Orthorhombic Eu3Fe2Rh6B6 from first principles

The starting structure is that of Eu3Rh8B6 (Fmmm), with the Rh on one of its sites replaced by Fe.

VASP relaxed the atoms and the lattice in PBE+U, with PBE PAW potentials (B, Fe_pv, Rh_pv, Eu), a 520 eV cutoff, Gaussian smearing of 0.1 eV, U = 6 eV on Eu f and 6×6×6 k-points along the computed cell's own vectors. The spins are collinear and spin–orbit coupling is left out, so no moment has an orbital part. An atom's moment is the part within a sphere round it, so the atoms' moments needn't add up to the cell's.

Computing times, on virtual CPUs of a shared Intel Xeon server
Method | k-points | Work | Runs | Total CPU time
PBE+U (VASP) | 6×6×6 | 1 cell of 17 atoms, relaxed | 5 | 69 h
A total includes any relaxation, mostly from another method's geometry, and further runs for band edges, spin states, other properties or references, whose cells and meshes can differ.

The PBE+U formation energy is against the pure elements, each relaxed by the same method, and has no fitted corrections. In a test on known compounds, such values lay typically 0.05 eV per atom from measured enthalpies, and over 0.18 in one case of ten. It doesn't show whether the crystal is stable against other compounds.

The crystal is orthorhombic, Fmmm (No. 69), with a = 5.492 Å, b = 9.894 Å, c = 16.837 Å. These and the sites are of the conventional cell, and the computed one has 17 atoms.

Element | Site | Position | Spin moment in PBE+U (μB)
B | 8h | 0, 0.1640, 0 | 0.00
B | 16m | 0, 0.1694, 0.1771 | −0.01
Fe | 8f | 1/4, 1/4, 1/4 | −0.06
Rh | 16j | 1/4, 1/4, 0.0869 | −0.04
Rh | 8i | 0, 0, 0.0894 | −0.04
Eu | 8i | 0, 0, 0.3143 | 6.68
Eu | 4b | 0, 0, 1/2 | 6.70

Property | Method and value
Net spin moment of the 17-atom cell | PBE+U gives 20.81 μB
Formation energy | PBE+U gives −0.466 eV/atom
Volume | PBE+U gives 13.45 Å³ per atom

In PBE+U the state given has parallel spins, and no gap or one of under 0.1 eV. Its spins started with sizes of 3 μB on Fe and 7 μB on Eu. The crystal was first relaxed from a start with the spin of Eu opposed to those of the 3d metals, and one other pattern of signs was then tried at that geometry. That ended with much the same moments as the first. An order that wasn't tried may lie lower. The relaxation kept the symmetry of the atoms and their starting spins. Any distortions of under 0.02 Å were then averaged out.